Relaxed structures: Y2Sc2InN5

Films of Y2Sc2InN5 with (100) faces were cut to different thicknesses. Each has the bulk's composition, and bare surfaces. Indices refer to the conventional cell of the ordered crystal (C2/m). The in-plane lattice was held at the bulk's, and all atoms relaxed.

The (100) surface of Y2Sc2InN5 (C2/m), 4.8 Å film, relaxed in PBE:
10
Lattice="8.1929 0 0 0 3.3387 0 0 0 16.9144" pbc="T T F"
Y 8.033 1.669 6.634
N 4.113 1.669 6.987
N 0.964 0 7.298
Sc 5.078 0 7.605
In 2.627 1.669 8.457
N 6.723 1.669 8.457
Sc 0.175 0 9.309
N 4.29 0 9.617
N 1.141 1.669 9.927
Y 5.413 1.669 10.28

The (100) surface of Y2Sc2InN5 (C2/m), 9.6 Å film, relaxed in PBE:
20
Lattice="8.1929 0 0 0 3.3387 0 0 0 21.7142" pbc="T T F"
Y 0.005 1.669 6.736
N 4.333 1.669 6.795
N 1.126 0 7.524
Sc 5.167 0 7.568
In 2.737 1.669 8.244
N 6.872 1.669 8.438
N 3.975 0 9.419
Sc 8.038 0 9.482
N 1.096 1.669 10.44
Y 5.356 1.669 10.438
Y 2.524 0 11.276
N 6.784 0 11.275
Sc 8.035 1.669 12.232
N 3.905 1.669 12.295
N 1.008 0 13.276
In 5.143 0 13.47
Sc 2.714 1.669 14.146
N 6.755 1.669 14.19
N 3.547 0 14.919
Y 7.876 0 14.978

The (100) surface of Y2Sc2InN5 (C2/m), 14.4 Å film, relaxed in PBE:
30
Lattice="8.1929 0 0 0 3.3387 0 0 0 26.514" pbc="T T F"
Y 8.173 1.669 6.744
N 4.26 1.669 6.816
N 1.093 0 7.536
Sc 5.119 0 7.552
In 2.686 1.669 8.292
N 6.838 1.669 8.439
N 3.979 0 9.436
Sc 8.037 0 9.498
N 1.083 1.669 10.421
Y 5.339 1.669 10.389
Y 2.511 0 11.311
N 6.779 0 11.299
Sc 8.019 1.669 12.294
N 3.883 1.669 12.354
N 1.157 0 13.257
In 5.254 0 13.257
Sc 2.488 1.669 14.22
N 6.624 1.669 14.16
N 3.728 0 15.215
Y 7.996 0 15.203
N 1.231 1.669 16.093
Y 5.168 1.669 16.125
Sc 2.47 0 17.016
N 6.528 0 17.078
N 3.669 1.669 18.075
In 7.821 1.669 18.222
N 1.221 0 18.978
Sc 5.388 0 18.962
N 6.247 1.669 19.698
Y 2.334 1.669 19.77

The (100) surface of Y2Sc2InN5 (C2/m), 19.2 Å film, relaxed in PBE:
40
Lattice="8.1929 0 0 0 3.3387 0 0 0 31.3138" pbc="T T F"
Y 8.173 1.669 6.741
N 4.269 1.669 6.813
N 1.096 0 7.535
Sc 5.122 0 7.555
In 2.69 1.669 8.288
N 6.84 1.669 8.439
N 3.979 0 9.434
Sc 8.037 0 9.495
N 1.085 1.669 10.423
Y 5.34 1.669 10.391
Y 2.513 0 11.315
N 6.778 0 11.297
Sc 8.025 1.669 12.281
N 3.886 1.669 12.354
N 1.148 0 13.255
In 5.243 0 13.265
Sc 2.497 1.669 14.239
N 6.634 1.669 14.162
N 3.712 0 15.211
Y 7.983 0 15.163
N 1.229 1.669 16.103
Y 5.151 1.669 16.151
Sc 2.444 0 17.074
N 6.5 0 17.152
In 7.89 1.669 18.049
N 3.793 1.669 18.059
N 1.055 0 18.96
Sc 5.108 0 19.033
Y 2.428 1.669 19.999
N 6.356 1.669 20.017
N 3.856 0 20.891
Y 7.793 0 20.923
Sc 5.097 1.669 21.819
N 0.962 1.669 21.88
N 6.294 0 22.875
In 2.251 0 23.025
N 3.845 1.669 23.779
Sc 8.011 1.669 23.759
N 0.672 0 24.501
Y 4.96 0 24.573
